Relaxed structures: ScInO3

In ScInO3, a fraction x of the Sc atoms was replaced by Ga. Every composition used one cell of 10 atoms with 2 of these sites, and the atoms and the lattice relaxed.

ScInO3 (R3c), relaxed in PBEsol (Quantum ESPRESSO):
{"group": "R3c", "cell": {"a": 5.396, "c": 14.397}, "sites": [["In", "6a", 0, 0, 0.1409], ["O", "18b", 0.0429, 0.3604, 0.9182], ["Sc", "6a", 0, 0, 0.3544]]}

ScGaIn2O6 (R3), relaxed in PBEsol (Quantum ESPRESSO):
{"group": "R3", "cell": {"a": 5.32, "c": 14.136}, "sites": [["Ga", "3a", 0, 0, 0.1481], ["In", "3a", 0, 0, 0.3627], ["In", "3a", 0, 0, 0.8596], ["O", "9b", 0.012, 0.3789, 0.4158], ["O", "9b", 0.0214, 0.7188, 0.2458], ["Sc", "3a", 0, 0, 0.6449]]}
